Relaxed structures: CaF2

In CaF2, a fraction x of the F atoms was replaced by H. Every composition used one cell of 12 atoms with 8 of these sites, and the atoms and the lattice relaxed.

Ca4H3F5 (P-43m), relaxed in r2SCAN (VASP):
{"group": "P-43m", "cell": {"a": 5.44}, "sites": [["Ca", "4e", 0.2499, 0.2499, 0.2499], ["F", "1a", 0, 0, 0], ["F", "1b", 0.5, 0.5, 0.5], ["F", "3d", 0, 0, 0.5], ["H", "3c", 0, 0.5, 0.5]]}

Ca4H3F5 (P-43m), relaxed in MS2 (GPAW):
{"group": "P-43m", "cell": {"a": 5.446}, "sites": [["Ca", "4e", 0.2498, 0.2498, 0.2498], ["F", "1a", 0, 0, 0], ["F", "1b", 0.5, 0.5, 0.5], ["F", "3d", 0, 0, 0.5], ["H", "3c", 0, 0.5, 0.5]]}

Ca4H5F3 (P-43m), relaxed in PBEsol (VASP):
{"group": "P-43m", "cell": {"a": 5.392}, "sites": [["Ca", "4e", 0.2491, 0.2491, 0.2491], ["F", "3d", 0, 0, 0.5], ["H", "1a", 0, 0, 0], ["H", "1b", 0.5, 0.5, 0.5], ["H", "3c", 0, 0.5, 0.5]]}

Ca4H5F3 (P-43m), relaxed in LDA (Quantum ESPRESSO):
{"group": "P-43m", "cell": {"a": 5.306}, "sites": [["Ca", "4e", 0.2487, 0.2487, 0.2487], ["F", "3d", 0, 0, 0.5], ["H", "1a", 0, 0, 0], ["H", "1b", 0.5, 0.5, 0.5], ["H", "3c", 0, 0.5, 0.5]]}

Ca4H5F3 (P-43m), relaxed in mBEEF (VASP):
{"group": "P-43m", "cell": {"a": 5.516}, "sites": [["Ca", "4e", 0.2493, 0.2493, 0.2493], ["F", "3d", 0, 0, 0.5], ["H", "1a", 0, 0, 0], ["H", "1b", 0.5, 0.5, 0.5], ["H", "3c", 0, 0.5, 0.5]]}

Ca4H5F3 (P-43m), relaxed in MS2 (GPAW):
{"group": "P-43m", "cell": {"a": 5.437}, "sites": [["Ca", "4e", 0.2492, 0.2492, 0.2492], ["F", "3d", 0, 0, 0.5], ["H", "1a", 0, 0, 0], ["H", "1b", 0.5, 0.5, 0.5], ["H", "3c", 0, 0.5, 0.5]]}

Ca4H7F (P-43m), relaxed in r2SCAN (VASP):
{"group": "P-43m", "cell": {"a": 5.425}, "sites": [["Ca", "4e", 0.2507, 0.2507, 0.2507], ["F", "1b", 0.5, 0.5, 0.5], ["H", "1a", 0, 0, 0], ["H", "3c", 0, 0.5, 0.5], ["H", "3d", 0, 0, 0.5]]}

Ca4H7F (P-43m), relaxed in MS2 (GPAW):
{"group": "P-43m", "cell": {"a": 5.429}, "sites": [["Ca", "4e", 0.2506, 0.2506, 0.2506], ["F", "1b", 0.5, 0.5, 0.5], ["H", "1a", 0, 0, 0], ["H", "3c", 0, 0.5, 0.5], ["H", "3d", 0, 0, 0.5]]}

CaH2 (Fm-3m), relaxed in mBEEF (VASP):
{"group": "Fm-3m", "cell": {"a": 5.514}, "sites": [["Ca", "4a", 0, 0, 0], ["H", "8c", 0.25, 0.25, 0.25]]}

CaH2 (Fm-3m), relaxed in MS2 (GPAW):
{"group": "Fm-3m", "cell": {"a": 5.425}, "sites": [["Ca", "4a", 0, 0, 0], ["H", "8c", 0.25, 0.25, 0.25]]}
